Sc7SnGeTe2 (Cm)

Sc7SnGeTe2 was built from Sc7Ge2Te2 (Imm2) by replacing 50% of the Ge by Sn in an ordered pattern.

We optimised the atoms and lattice with plane-wave r2SCAN in VASP, keeping the symmetry. We then ran BEEF-vdW (VASP) on the result. For comparison we relaxed it with PBEsol (VASP) and the machine-learned potential PET-OMat-S.

Computing times, on virtual CPUs of a shared Intel Xeon server
Method | k-points | One run
r2SCAN (VASP) | 8×8×8 | 8.2 min on 16 CPUs
PBEsol (VASP) | 8×8×8 | 4.5 min on 16 CPUs
BEEF-vdW (VASP) | 8×8×8 | 6.9 min on 12 CPUs
PET-OMat-S | n/a | under 1 s on 1 CPU
One run is the wall time to compute the 11-atom cell from scratch, at fixed geometry with those k-points, plus any analysis of its bands, orbitals and charges, which differs between methods.

BEEF-vdW is a GGA with nonlocal correlation for dispersion forces, fitted with surface chemistry in mind. The density of states is a broadened average over interpolated bands, and can be 20% or more from the value at the Fermi level itself.

The crystal is monoclinic (Cm). Its primitive cell in extended XYZ format, in Å:
11
Lattice="0 4.095 0 -4.4915 -2.0475 -6.9936 -4.4811 2.0475 6.9869" pbc="T T T"
Sc -4.477 2.048 6.945
Sc -5.342 4.095 1.828
Sc -5.379 0 -1.742
Sc -3.485 4.095 4.443
Sc -3.317 0 -4.406
Sc -2.255 2.048 -2.094
Sc -2.464 2.048 2.086
Sn -5.173 2.048 -3.79
Ge -5.148 2.048 3.71
Te -3.041 0 -0.019
Te -6.643 2.048 -0.005

Property | r2SCAN | PBEsol | PET-OMat-S | BEEF-vdW
Formation energy (eV/atom) | −0.871 | −0.820 | −0.765 | n/a
Volume per atom (Å³) | 23.35 | 22.50 | 23.47 | n/a
Bulk modulus (GPa) | n/a | n/a | 69 | n/a
Density of states within 0.4 eV of E_F (states/eV per atom) | 0.93 | 1.08 | n/a | 1.09

It has no band gap in r2SCAN, and the states at the Fermi level are mainly Sc d. r2SCAN in the program GPAW has no result, as it didn't converge within the allowed steps.

At 0 K, PET-OMat-S finds it unstable, with imaginary vibration in a supercell of 22 atoms (down to 55i cm⁻¹).